GdNbS4 (C2/c)

GdNbS4 was built from GdNbO4 (C2/c) by replacing O by S.

How was it computed?
We optimised the atoms and lattice with plane-wave PBEsol in VASP, keeping the symmetry. We then ran the hybrid HSE06 (VASP) on the result. For comparison we relaxed it with the machine-learned potential SevenNet-l3i5.

Computing times, on virtual CPUs of a shared Intel Xeon server
Method | k-points | One run
PBEsol (VASP) | 5×5×7 | 8.9 min on 16 CPUs
HSE06 (VASP) | 3×3×4 | 63 min on 16 CPUs
SevenNet-l3i5 | n/a | under 1 s on 1 CPU
One run is the wall time to compute the 12-atom cell from scratch, at fixed geometry with those k-points, plus any analysis of its bands, orbitals and charges, which differs between methods.

The formation energy's elemental references include the S8 molecule. PBEsol: Without U the 4f levels lie too near the Fermi level. HSE06: An open 4f shell can settle in one of several states. The spins were started parallel, and another order may lie lower.

Where are the atoms?
The crystal is monoclinic (C2/c). Its primitive cell in fractional coordinates:
a, b, c = 7.703, 7.703, 6.084 Å; α, β, γ = 107.16°, 107.16°, 119.87°
S 0.8283 0.4104 0.6082
S 0.1717 0.5896 0.3918
S 0.5896 0.1717 0.8918
S 0.4104 0.8283 0.1082
S 0.7881 0.7189 0.236
S 0.2119 0.2811 0.764
S 0.2811 0.2119 0.264
S 0.7189 0.7881 0.736
Nb 0.4167 0.5833 0.25
Nb 0.5833 0.4167 0.75
Gd 0.8703 0.1297 0.25
Gd 0.1297 0.8703 0.75

Gd has 8 S at 2.74 to 2.87 Å; Nb has 6 S at 2.31 to 2.55 Å.

What does the calculation predict?
Property | PBEsol | HSE06 | SevenNet-l3i5
Band gap (eV) | 0.07 | 0.72 | n/a
Formation energy (eV/atom) | −1.368 | n/a | −1.313
Spin moment per atom (μB) | 1.17 | 1.17 | n/a
Volume per atom (Å³) | 21.08 | n/a | 22.40
Bulk modulus (GPa) | n/a | n/a | 66

The PBEsol gap is so narrow that the bands may be crossed or inverted.

What is known of its stability?
At 0 K, SevenNet-l3i5 finds no imaginary vibration in a supercell of 24 atoms.